Relaxed structures: Cs2Rb2K3NaS4

In Cs2Rb2K3NaS4, every K atom was replaced by Li or Ag. Each began in the structure of Cs2Rb2K3NaS4, and the atoms and the lattice relaxed within its symmetry.

Cs2Rb2K3NaS4 (Fmm2), relaxed in AM05 (VASP):
{"group": "Fmm2", "cell": {"a": 10.143, "b": 10.147, "c": 15.942}, "sites": [["Cs", "8c", 0, 0.2347, 0.7463], ["K", "4a", 0, 0, 0.4302], ["K", "8b", 0.25, 0.25, 0.4269], ["Na", "4a", 0, 0, 0.9256], ["Rb", "8d", 0.2221, 0, 0.1104], ["S", "8c", 0, 0.2307, 0.0358], ["S", "8d", 0.2397, 0, 0.8163]]}

Cs2Rb2NaLi3S4 (Fmm2), relaxed in PBEsol (our DFT code):
{"group": "Fmm2", "cell": {"a": 8.962, "b": 8.987, "c": 14.996}, "sites": [["Cs", "8d", 0.2484, 0, 0.7468], ["Li", "4a", 0, 0, 0.0714], ["Li", "8b", 0.25, 0.25, 0.0717], ["Na", "4a", 0, 0, 0.5713], ["Rb", "8c", 0, 0.2491, 0.9062], ["S", "8c", 0, 0.238, 0.1585], ["S", "8d", 0.2389, 0, 0.9817]]}

Cs2Rb2NaLi3S4 (Fmm2), relaxed in AM05 (VASP):
{"group": "Fmm2", "cell": {"a": 9.042, "b": 9.077, "c": 15.269}, "sites": [["Cs", "8d", 0.2494, 0, 0.7452], ["Li", "4a", 0, 0, 0.0712], ["Li", "8b", 0.25, 0.25, 0.0717], ["Na", "4a", 0, 0, 0.5712], ["Rb", "8c", 0, 0.2482, 0.9094], ["S", "8c", 0, 0.2381, 0.1567], ["S", "8d", 0.2392, 0, 0.9821]]}

Cs2Rb2NaAg3S4 (Fmm2), relaxed in PBEsol (our DFT code):
{"group": "Fmm2", "cell": {"a": 8.925, "b": 8.952, "c": 15.738}, "sites": [["Ag", "4a", 0, 0, 0.0718], ["Ag", "8b", 0.25, 0.25, 0.0719], ["Cs", "8d", 0.2495, 0, 0.2473], ["Na", "4a", 0, 0, 0.5709], ["Rb", "8c", 0, 0.2476, 0.9059], ["S", "8c", 0, 0.2445, 0.1649], ["S", "8d", 0.245, 0, 0.975]]}

Cs2Rb2NaAg3S4 (Fmm2), relaxed in AM05 (VASP):
{"group": "Fmm2", "cell": {"a": 8.988, "b": 9.03, "c": 16.028}, "sites": [["Ag", "4a", 0, 0, 0.0719], ["Ag", "8b", 0.25, 0.25, 0.0722], ["Cs", "8d", 0.2488, 0, 0.245], ["Na", "4a", 0, 0, 0.5704], ["Rb", "8c", 0, 0.2469, 0.9098], ["S", "8c", 0, 0.244, 0.1619], ["S", "8d", 0.2445, 0, 0.9762]]}

Cs2Rb2NaAg3S4 (Fmm2), held on the lattice of Cs2Rb2K3NaS4, relaxed in r2SCAN (our DFT code):
{"group": "Fmm2", "cell": {"a": 10.062, "b": 10.074, "c": 15.978}, "sites": [["Ag", "4a", 0, 0, 0.4226], ["Ag", "8b", 0.25, 0.25, 0.4292], ["Cs", "8c", 0, 0.2433, 0.2676], ["Na", "4a", 0, 0, 0.9326], ["Rb", "8d", 0.2335, 0, 0.5743], ["S", "8c", 0, 0.2435, 0.5123], ["S", "8d", 0.2424, 0, 0.3526]]}

Cs2Rb2NaAg3S4 (Fmm2), held on the lattice of Cs2Rb2K3NaS4, relaxed in PBEsol (our DFT code):
{"group": "Fmm2", "cell": {"a": 9.93, "b": 9.939, "c": 15.867}, "sites": [["Ag", "4a", 0, 0, 0.4236], ["Ag", "8b", 0.25, 0.25, 0.4289], ["Cs", "8c", 0, 0.2412, 0.2707], ["Na", "4a", 0, 0, 0.9322], ["Rb", "8d", 0.2313, 0, 0.5739], ["S", "8c", 0, 0.2395, 0.5085], ["S", "8d", 0.2402, 0, 0.3538]]}

Cs2Rb2NaAg3S4 (Fmm2), held on the lattice of Cs2Rb2K3NaS4, relaxed in AM05 (VASP):
{"group": "Fmm2", "cell": {"a": 10.145, "b": 10.15, "c": 15.94}, "sites": [["Ag", "4a", 0, 0, 0.4214], ["Ag", "8b", 0.25, 0.25, 0.4295], ["Cs", "8c", 0, 0.2395, 0.2733], ["Na", "4a", 0, 0, 0.9337], ["Rb", "8d", 0.2248, 0, 0.5714], ["S", "8c", 0, 0.2381, 0.5047], ["S", "8d", 0.2384, 0, 0.3573]]}
